Relaxed structures: Ta2Hf2CN3

In Ta2Hf2CN3, one Hf atom in 8 was replaced by Zr, Mo or W. All runs used one cell of 32 atoms, in which the atoms and the lattice relaxed.

Ta2Hf2CN3 (P-6m2), relaxed in r2SCAN (VASP):
{"group": "P-6m2", "cell": {"a": 3.141, "c": 10.679}, "sites": [["C", "1c", "1/3", "2/3", 0], ["Hf", "2h", "1/3", "2/3", 0.3647], ["N", "1b", 0, 0, 0.5], ["N", "2i", "2/3", "1/3", 0.2506], ["Ta", "2g", 0, 0, 0.1303]]}

Zr substituting for Hf in Ta2Hf2CN3 (P-6m2), 1 in 8, relaxed in r2SCAN (VASP):
{"group": "P3m1", "cell": {"a": 6.289, "c": 10.687}, "sites": [["C", "1a", 0, 0, 0], ["C", "3d", 0.5002, 0.0004, 0.0001], ["Hf", "1a", 0, 0, 0.3651], ["Hf", "3d", 0.5002, 0.0005, 0.6349], ["Hf", "3d", 0.5003, 0.0007, 0.3644], ["N", "1b", "1/3", "2/3", 0.4998], ["N", "1c", "2/3", "1/3", 0.2498], ["N", "1c", "2/3", "1/3", 0.75], ["N", "3d", 0.1663, 0.3327, 0.2504], ["N", "3d", 0.1704, 0.3407, 0.7519], ["N", "3d", 0.3376, 0.1688, 0.4979], ["Ta", "1b", "1/3", "2/3", 0.1308], ["Ta", "1b", "1/3", "2/3", 0.8717], ["Ta", "3d", 0.3316, 0.1658, 0.8692], ["Ta", "3d", 0.3334, 0.1667, 0.13], ["Zr", "1a", 0, 0, 0.6363]]}

Zr substituting for Hf in Ta2Hf2CN3 (P-6m2), 1 in 8, relaxed in PBE (VASP):
{"group": "P3m1", "cell": {"a": 6.306, "c": 10.754}, "sites": [["C", "1a", 0, 0, 0.9999], ["C", "3d", 0.5002, 0.0004, 0.0002], ["Hf", "1a", 0, 0, 0.365], ["Hf", "3d", 0.5001, 0.0003, 0.6351], ["Hf", "3d", 0.5003, 0.0006, 0.3643], ["N", "1b", "1/3", "2/3", 0.4999], ["N", "1c", "2/3", "1/3", 0.2485], ["N", "1c", "2/3", "1/3", 0.751], ["N", "3d", 0.1664, 0.3329, 0.2492], ["N", "3d", 0.1695, 0.339, 0.7528], ["N", "3d", 0.3371, 0.1685, 0.4981], ["Ta", "1b", "1/3", "2/3", 0.1307], ["Ta", "1b", "1/3", "2/3", 0.871], ["Ta", "3d", 0.3325, 0.1662, 0.8692], ["Ta", "3d", 0.333, 0.1665, 0.1302], ["Zr", "1a", 0, 0, 0.6364]]}

Mo substituting for Hf in Ta2Hf2CN3 (P-6m2), 1 in 8, relaxed in r2SCAN (VASP):
{"group": "P3m1", "cell": {"a": 6.273, "c": 10.64}, "sites": [["C", "1a", 0, 0, 0.9994], ["C", "3d", 0.5005, 0.001, 0.9979], ["Hf", "1a", 0, 0, 0.3765], ["Hf", "3d", 0.5, 0.0001, 0.6337], ["Hf", "3d", 0.5005, 0.0009, 0.3633], ["Mo", "1a", 0, 0, 0.64], ["N", "1b", "1/3", "2/3", 0.4992], ["N", "1c", "2/3", "1/3", 0.2482], ["N", "1c", "2/3", "1/3", 0.7462], ["N", "3d", 0.1634, 0.3269, 0.2519], ["N", "3d", 0.1737, 0.3473, 0.7522], ["N", "3d", 0.3386, 0.1693, 0.4994], ["Ta", "1b", "1/3", "2/3", 0.1332], ["Ta", "1b", "1/3", "2/3", 0.8796], ["Ta", "3d", 0.3285, 0.1643, 0.8647], ["Ta", "3d", 0.3336, 0.1668, 0.1294]]}

Mo substituting for Hf in Ta2Hf2CN3 (P-6m2), 1 in 8, relaxed in PBE (VASP):
{"group": "P3m1", "cell": {"a": 6.288, "c": 10.709}, "sites": [["C", "1a", 0, 0, 0.9992], ["C", "3d", 0.5002, 0.0004, 0.9982], ["Hf", "1a", 0, 0, 0.3748], ["Hf", "3d", 0.0001, 0.5001, 0.634], ["Hf", "3d", 0.5004, 0.0008, 0.3637], ["Mo", "1a", 0, 0, 0.64], ["N", "1b", "1/3", "2/3", 0.4994], ["N", "1c", "2/3", "1/3", 0.2469], ["N", "1c", "2/3", "1/3", 0.7478], ["N", "3d", 0.1644, 0.3287, 0.2504], ["N", "3d", 0.1719, 0.3438, 0.7524], ["N", "3d", 0.3367, 0.1684, 0.5001], ["Ta", "1b", "1/3", "2/3", 0.1325], ["Ta", "1b", "1/3", "2/3", 0.8774], ["Ta", "3d", 0.3296, 0.1648, 0.8655], ["Ta", "3d", 0.3327, 0.1663, 0.1297]]}

W substituting for Hf in Ta2Hf2CN3 (P-6m2), 1 in 8, relaxed in r2SCAN (VASP):
{"group": "P3m1", "cell": {"a": 6.275, "c": 10.63}, "sites": [["C", "1a", 0, 0, 0.9997], ["C", "3d", 0.5003, 0.0006, 0.9977], ["Hf", "1a", 0, 0, 0.3736], ["Hf", "3d", 0, 0.5, 0.6337], ["Hf", "3d", 0.5003, 0.0006, 0.3636], ["N", "1b", "1/3", "2/3", 0.4989], ["N", "1c", "2/3", "1/3", 0.2493], ["N", "1c", "2/3", "1/3", 0.7472], ["N", "3d", 0.1641, 0.3281, 0.2512], ["N", "3d", 0.1731, 0.3461, 0.751], ["N", "3d", 0.334, 0.167, 0.5015], ["Ta", "1b", "1/3", "2/3", 0.1329], ["Ta", "1b", "1/3", "2/3", 0.8792], ["Ta", "3d", 0.3263, 0.1632, 0.8646], ["Ta", "3d", 0.3357, 0.1679, 0.1293], ["W", "1a", 0, 0, 0.6414]]}

W substituting for Hf in Ta2Hf2CN3 (P-6m2), 1 in 8, relaxed in PBE (VASP):
{"group": "P3m1", "cell": {"a": 6.289, "c": 10.705}, "sites": [["C", "1a", 0, 0, 0.9994], ["C", "3d", 0.5001, 0.0001, 0.9981], ["Hf", "1a", 0, 0, 0.3722], ["Hf", "3d", 0.0003, 0.5001, 0.6341], ["Hf", "3d", 0.5002, 0.0004, 0.3639], ["N", "1b", "1/3", "2/3", 0.4993], ["N", "1c", "2/3", "1/3", 0.2477], ["N", "1c", "2/3", "1/3", 0.7484], ["N", "3d", 0.165, 0.33, 0.2498], ["N", "3d", 0.1709, 0.3418, 0.7515], ["N", "3d", 0.3322, 0.1661, 0.5019], ["Ta", "1b", "1/3", "2/3", 0.132], ["Ta", "1b", "1/3", "2/3", 0.8765], ["Ta", "3d", 0.329, 0.1645, 0.8657], ["Ta", "3d", 0.3339, 0.1669, 0.1297], ["W", "1a", 0, 0, 0.6402]]}
